Relaxed structures: PtHgIn

The In and Hg atoms of PtHgIn were arranged in different patterns on the sites that they share. All patterns used one cell of 9 atoms with 6 of these sites, and the atoms and the lattice relaxed.

PtHgIn (P3m1), P3m1 order with 67% unlike pairs, relaxed in PBEsol (VASP):
{"group": "P3m1", "cell": {"a": 4.538, "c": 10.937}, "sites": [["Hg", "1b", "1/3", "2/3", 0.2542], ["Hg", "1b", "1/3", "2/3", 0.7484], ["Hg", "1c", "2/3", "1/3", 0.4122], ["In", "1a", 0, 0, 0.0843], ["In", "1a", 0, 0, 0.5857], ["In", "1c", "2/3", "1/3", 0.9151], ["Pt", "1a", 0, 0, 0.3341], ["Pt", "1b", "1/3", "2/3", 0.0006], ["Pt", "1c", "2/3", "1/3", 0.6653]]}

PtHgIn (P3m1), P3m1 order with 67% unlike pairs, relaxed in optB88-vdW (CP2K):
{"group": "P3m1", "cell": {"a": 4.638, "c": 11.187}, "sites": [["Hg", "1b", "1/3", "2/3", 0.2544], ["Hg", "1b", "1/3", "2/3", 0.7483], ["Hg", "1c", "2/3", "1/3", 0.4121], ["In", "1a", 0, 0, 0.0848], ["In", "1a", 0, 0, 0.5853], ["In", "1c", "2/3", "1/3", 0.9149], ["Pt", "1a", 0, 0, 0.3343], ["Pt", "1b", "1/3", "2/3", 0.0006], ["Pt", "1c", "2/3", "1/3", 0.6653]]}

PtHgIn (R3m), relaxed in r2SCAN (VASP):
{"group": "R3m", "cell": {"a": 4.586, "c": 10.953}, "sites": [["Hg", "3a", 0, 0, 0.2548], ["In", "3a", 0, 0, 0.7485], ["Pt", "3a", 0, 0, 0.0009]]}

PtHgIn (R3m), relaxed in PBEsol (VASP):
{"group": "R3m", "cell": {"a": 4.542, "c": 10.908}, "sites": [["Hg", "3a", 0, 0, 0.254], ["In", "3a", 0, 0, 0.749], ["Pt", "3a", 0, 0, 0.0011]]}

PtHgIn (R3m), relaxed in optB88-vdW (CP2K):
{"group": "R3m", "cell": {"a": 4.648, "c": 11.123}, "sites": [["Hg", "3a", 0, 0, 0.2544], ["In", "3a", 0, 0, 0.7487], ["Pt", "3a", 0, 0, 0.001]]}

PtHgIn (P3m1), P3m1 order with 33% unlike pairs, relaxed in r2SCAN (VASP):
{"group": "P3m1", "cell": {"a": 4.59, "c": 10.965}, "sites": [["Hg", "1a", 0, 0, 0.5841], ["Hg", "1b", "1/3", "2/3", 0.7477], ["Hg", "1c", "2/3", "1/3", 0.42], ["In", "1a", 0, 0, 0.0776], ["In", "1b", "1/3", "2/3", 0.2562], ["In", "1c", "2/3", "1/3", 0.9219], ["Pt", "1a", 0, 0, 0.3235], ["Pt", "1b", "1/3", "2/3", 0.0059], ["Pt", "1c", "2/3", "1/3", 0.6756]]}

PtHgIn (P3m1), P3m1 order with 33% unlike pairs, relaxed in PBEsol (VASP):
{"group": "P3m1", "cell": {"a": 4.547, "c": 10.898}, "sites": [["Hg", "1a", 0, 0, 0.5845], ["Hg", "1b", "1/3", "2/3", 0.7477], ["Hg", "1c", "2/3", "1/3", 0.4198], ["In", "1a", 0, 0, 0.079], ["In", "1b", "1/3", "2/3", 0.2567], ["In", "1c", "2/3", "1/3", 0.9201], ["Pt", "1a", 0, 0, 0.3255], ["Pt", "1b", "1/3", "2/3", 0.0055], ["Pt", "1c", "2/3", "1/3", 0.6737]]}

PtHgIn (P3m1), P3m1 order with 33% unlike pairs, relaxed in optB88-vdW (CP2K):
{"group": "P3m1", "cell": {"a": 4.642, "c": 11.178}, "sites": [["Hg", "1a", 0, 0, 0.5831], ["Hg", "1b", "1/3", "2/3", 0.7484], ["Hg", "1c", "2/3", "1/3", 0.4217], ["In", "1a", 0, 0, 0.0784], ["In", "1b", "1/3", "2/3", 0.2561], ["In", "1c", "2/3", "1/3", 0.9201], ["Pt", "1a", 0, 0, 0.3229], ["Pt", "1b", "1/3", "2/3", 0.0063], ["Pt", "1c", "2/3", "1/3", 0.6754]]}
